Relaxed structures: Na2AgAsS4

In Na2AgAsS4, every S atom was replaced by O, Se or Te. Each began in the structure of Na2AgAsS4, and the atoms and the lattice relaxed within its symmetry.

Na2AgAsS4 (I-4), relaxed in rev-vdW-DF2 (VASP):
{"group": "I-4", "cell": {"a": 7.114, "c": 7.248}, "sites": [["Ag", "2b", 0, 0, 0.5], ["As", "2c", 0, 0.5, 0.25], ["Na", "2a", 0, 0, 0], ["Na", "2d", 0, 0.5, 0.75], ["S", "8g", 0.1688, 0.3079, 0.423]]}

Na2AgAsS4 (I-4), relaxed in BEEF-vdW (VASP):
{"group": "I-4", "cell": {"a": 7.236, "c": 7.316}, "sites": [["Ag", "2b", 0, 0, 0.5], ["As", "2c", 0, 0.5, 0.25], ["Na", "2a", 0, 0, 0], ["Na", "2d", 0, 0.5, 0.75], ["S", "8g", 0.1671, 0.315, 0.4234]]}

Na2AgAsS4 (I-4), relaxed in r2SCAN+D3(BJ) (our DFT code):
{"group": "I-4", "cell": {"a": 7.056, "c": 7.216}, "sites": [["Ag", "2b", 0, 0, 0.5], ["As", "2c", 0, 0.5, 0.25], ["Na", "2a", 0, 0, 0], ["Na", "2d", 0, 0.5, 0.75], ["S", "8g", 0.1691, 0.3103, 0.421]]}

Na2AgAsO4 (I-4), unstable to distortion according to a learned potential, relaxed in PBEsol (our DFT code):
{"group": "I-4", "cell": {"a": 5.93, "c": 6.36}, "sites": [["Ag", "2b", 0, 0, 0.5], ["As", "2c", 0, 0.5, 0.25], ["Na", "2a", 0, 0, 0], ["Na", "2d", 0, 0.5, 0.75], ["O", "8g", 0.1628, 0.668, 0.0925]]}

Na2AgAsO4 (I-4), unstable to distortion according to a learned potential, relaxed in rev-vdW-DF2 (VASP):
{"group": "I-4", "cell": {"a": 5.99, "c": 6.326}, "sites": [["Ag", "2b", 0, 0, 0.5], ["As", "2c", 0, 0.5, 0.25], ["Na", "2a", 0, 0, 0], ["Na", "2d", 0, 0.5, 0.75], ["O", "8g", 0.1613, 0.6693, 0.0891]]}

Na2AgAsO4 (I-4), unstable to distortion according to a learned potential, relaxed in BEEF-vdW (VASP):
{"group": "I-4", "cell": {"a": 6.101, "c": 6.399}, "sites": [["Ag", "2b", 0, 0, 0.5], ["As", "2c", 0, 0.5, 0.25], ["Na", "2a", 0, 0, 0], ["Na", "2d", 0, 0.5, 0.75], ["O", "8g", 0.1565, 0.6676, 0.0899]]}

Na2AgAsO4 (I-4), unstable to distortion according to a learned potential, relaxed in r2SCAN+D3(BJ) (our DFT code):
{"group": "I-4", "cell": {"a": 5.93, "c": 6.21}, "sites": [["Ag", "2b", 0, 0, 0.5], ["As", "2c", 0, 0.5, 0.25], ["Na", "2a", 0, 0, 0], ["Na", "2d", 0, 0.5, 0.75], ["O", "8g", 0.1588, 0.6691, 0.0899]]}

Na2AgAsO4 (I-4), unstable to distortion according to a learned potential, relaxed in HSE06 (VASP):
{"group": "I-4", "cell": {"a": 5.978, "c": 6.402}, "sites": [["Ag", "2b", 0, 0, 0.5], ["As", "2c", 0, 0.5, 0.25], ["Na", "2a", 0, 0, 0], ["Na", "2d", 0, 0.5, 0.75], ["O", "8g", 0.1585, 0.6673, 0.0941]]}

Na2AgAsSe4 (I-4), relaxed in PBEsol (our DFT code):
{"group": "I-4", "cell": {"a": 7.403, "c": 7.523}, "sites": [["Ag", "2b", 0, 0, 0.5], ["As", "2c", 0, 0.5, 0.25], ["Na", "2a", 0, 0, 0], ["Na", "2d", 0, 0.5, 0.75], ["Se", "8g", 0.1686, 0.2981, 0.426]]}

Na2AgAsSe4 (I-4), relaxed in rev-vdW-DF2 (VASP):
{"group": "I-4", "cell": {"a": 7.498, "c": 7.459}, "sites": [["Ag", "2b", 0, 0, 0.5], ["As", "2c", 0, 0.5, 0.25], ["Na", "2a", 0, 0, 0], ["Na", "2d", 0, 0.5, 0.75], ["Se", "8g", 0.1709, 0.3011, 0.4301]]}

Na2AgAsSe4 (I-4), relaxed in BEEF-vdW (VASP):
{"group": "I-4", "cell": {"a": 7.635, "c": 7.572}, "sites": [["Ag", "2b", 0, 0, 0.5], ["As", "2c", 0, 0.5, 0.25], ["Na", "2a", 0, 0, 0], ["Na", "2d", 0, 0.5, 0.75], ["Se", "8g", 0.1688, 0.3081, 0.4301]]}

Na2AgAsSe4 (I-4), relaxed in r2SCAN+D3(BJ) (our DFT code):
{"group": "I-4", "cell": {"a": 7.42, "c": 7.453}, "sites": [["Ag", "2b", 0, 0, 0.5], ["As", "2c", 0, 0.5, 0.25], ["Na", "2a", 0, 0, 0], ["Na", "2d", 0, 0.5, 0.75], ["Se", "8g", 0.171, 0.3047, 0.4268]]}

Na2AgAsSe4 (I-4), relaxed in HSE06 (VASP):
{"group": "I-4", "cell": {"a": 7.483, "c": 7.687}, "sites": [["Ag", "2b", 0, 0, 0.5], ["As", "2c", 0, 0.5, 0.25], ["Na", "2a", 0, 0, 0], ["Na", "2d", 0, 0.5, 0.75], ["Se", "8g", 0.1672, 0.3075, 0.4226]]}

Na2AgAsTe4 (I-4), unstable to distortion according to a learned potential, relaxed in PBEsol (our DFT code):
{"group": "I-4", "cell": {"a": 7.959, "c": 7.93}, "sites": [["Ag", "2b", 0, 0, 0.5], ["As", "2c", 0, 0.5, 0.25], ["Na", "2a", 0, 0, 0], ["Na", "2d", 0, 0.5, 0.75], ["Te", "8g", 0.172, 0.2875, 0.4309]]}

Na2AgAsTe4 (I-4), unstable to distortion according to a learned potential, relaxed in rev-vdW-DF2 (VASP):
{"group": "I-4", "cell": {"a": 8.055, "c": 7.883}, "sites": [["Ag", "2b", 0, 0, 0.5], ["As", "2c", 0, 0.5, 0.25], ["Na", "2a", 0, 0, 0], ["Na", "2d", 0, 0.5, 0.75], ["Te", "8g", 0.1739, 0.2904, 0.4357]]}

Na2AgAsTe4 (I-4), unstable to distortion according to a learned potential, relaxed in BEEF-vdW (VASP):
{"group": "I-4", "cell": {"a": 8.193, "c": 8.033}, "sites": [["Ag", "2b", 0, 0, 0.5], ["As", "2c", 0, 0.5, 0.25], ["Na", "2a", 0, 0, 0], ["Na", "2d", 0, 0.5, 0.75], ["Te", "8g", 0.1711, 0.2968, 0.4359]]}

Na2AgAsTe4 (I-4), unstable to distortion according to a learned potential, relaxed in r2SCAN+D3(BJ) (our DFT code):
{"group": "I-4", "cell": {"a": 7.965, "c": 8.007}, "sites": [["Ag", "2b", 0, 0, 0.5], ["As", "2c", 0, 0.5, 0.25], ["Na", "2a", 0, 0, 0], ["Na", "2d", 0, 0.5, 0.75], ["Te", "8g", 0.1734, 0.293, 0.4299]]}

Na2AgAsTe4 (I-4), unstable to distortion according to a learned potential, relaxed in HSE06 (VASP):
{"group": "I-4", "cell": {"a": 8.019, "c": 8.262}, "sites": [["Ag", "2b", 0, 0, 0.5], ["As", "2c", 0, 0.5, 0.25], ["Na", "2a", 0, 0, 0], ["Na", "2d", 0, 0.5, 0.75], ["Te", "8g", 0.1685, 0.2963, 0.4251]]}

Na2AgAsSe4 (I-4), held on the lattice of Na2AgAsS4, relaxed in r2SCAN (our DFT code):
{"group": "I-4", "cell": {"a": 7.091, "c": 7.373}, "sites": [["Ag", "2b", 0, 0, 0.5], ["As", "2c", 0, 0.5, 0.25], ["Na", "2a", 0, 0, 0], ["Na", "2d", 0, 0.5, 0.75], ["Se", "8g", 0.1842, 0.3005, 0.4228]]}

Na2AgAsSe4 (I-4), held on the lattice of Na2AgAsS4, relaxed in PBEsol (our DFT code):
{"group": "I-4", "cell": {"a": 7.023, "c": 7.347}, "sites": [["Ag", "2b", 0, 0, 0.5], ["As", "2c", 0, 0.5, 0.25], ["Na", "2a", 0, 0, 0], ["Na", "2d", 0, 0.5, 0.75], ["Se", "8g", 0.1863, 0.2945, 0.4229]]}

Na2AgAsSe4 (I-4), held on the lattice of Na2AgAsS4, relaxed in rev-vdW-DF2 (VASP):
{"group": "I-4", "cell": {"a": 7.115, "c": 7.249}, "sites": [["Ag", "2b", 0, 0, 0.5], ["As", "2c", 0, 0.5, 0.25], ["Na", "2a", 0, 0, 0], ["Na", "2d", 0, 0.5, 0.75], ["Se", "8g", 0.1871, 0.297, 0.4282]]}

Na2AgAsSe4 (I-4), held on the lattice of Na2AgAsS4, relaxed in BEEF-vdW (VASP):
{"group": "I-4", "cell": {"a": 7.235, "c": 7.316}, "sites": [["Ag", "2b", 0, 0, 0.5], ["As", "2c", 0, 0.5, 0.25], ["Na", "2a", 0, 0, 0], ["Na", "2d", 0, 0.5, 0.75], ["Se", "8g", 0.1835, 0.3026, 0.429]]}

Na2AgAsSe4 (I-4), held on the lattice of Na2AgAsS4, relaxed in r2SCAN+D3(BJ) (our DFT code):
{"group": "I-4", "cell": {"a": 7.055, "c": 7.218}, "sites": [["Ag", "2b", 0, 0, 0.5], ["As", "2c", 0, 0.5, 0.25], ["Na", "2a", 0, 0, 0], ["Na", "2d", 0, 0.5, 0.75], ["Se", "8g", 0.1859, 0.3005, 0.4253]]}

Na2AgAsSe4 (I-4), held on the lattice of Na2AgAsS4, relaxed in HSE06 (VASP):
{"group": "I-4", "cell": {"a": 7.112, "c": 7.431}, "sites": [["Ag", "2b", 0, 0, 0.5], ["As", "2c", 0, 0.5, 0.25], ["Na", "2a", 0, 0, 0], ["Na", "2d", 0, 0.5, 0.75], ["Se", "8g", 0.1824, 0.3029, 0.4214]]}
